Crystal record: Cu2Ag3Al (P2/m)

This crystal was modelled from Cu5Al (P2/m; itself made from Cu by substitution) by replacing 60% of the Cu by Ag in an ordered pattern.

How was it computed?
The geometry is from PBE (Quantum ESPRESSO, 50 Ry cutoff) under symmetry constraints. Values from the machine-learned potential PET-MAD-S 1.6 follow a separate relaxation.

Computing times, on virtual CPUs of a shared server
Method | k-points | One run
PBE (Quantum ESPRESSO) | 8×13×6 | 2.1 min on 8 CPUs
r2SCAN (GPAW) | 8×13×6 | not given
PET-MAD-S 1.6 | n/a | under 1 s on 1 CPU
One run is the wall time to compute the 6-atom cell from scratch, at fixed geometry with those k-points, plus any analysis of its bands, orbitals and charges, which differs between methods.

The density of states is a broadened average over interpolated bands, and can be 20% or more from the value at the Fermi level itself.

Where are the atoms?
The crystal is monoclinic (P2/m). Its primitive cell in JSON:
{"lattice_angstrom": [[4.5368, 0.0, 0.384], [0.0, 3.0162, 0.0], [0.5431, 0.0, 6.7928]], "species": ["Al", "Cu", "Cu", "Ag", "Ag", "Ag"], "fractional": [[0.5, 0.0, 0.5], [0.8337, 0.0, 0.8347], [0.1663, 0.0, 0.1653], [0.6678, 0.5, 0.1641], [0.3322, 0.5, 0.8359], [0.0, 0.5, 0.5]]}

What is known of its stability?
At 0 K, PET-MAD-S 1.6 finds no imaginary vibration in a supercell of 24 atoms. In PBE it is unstable against its elements.

What does the calculation predict?
Method | Formation energy (eV/atom) | Volume per atom (Å³) | Bulk modulus (GPa) | Density of states within 0.4 eV of E_F (states/eV per atom)
PBE | 0.024 | 15.39 | n/a | 0.30
PET-MAD-S 1.6 | 0.059 | 14.90 | 103 | n/a

It has no band gap in PBE. Local-orbital AM05 in the program SIESTA has no result, as its relaxation didn't settle in 14 steps. The force field EAM has no result, as it relaxes the crystal to another structure.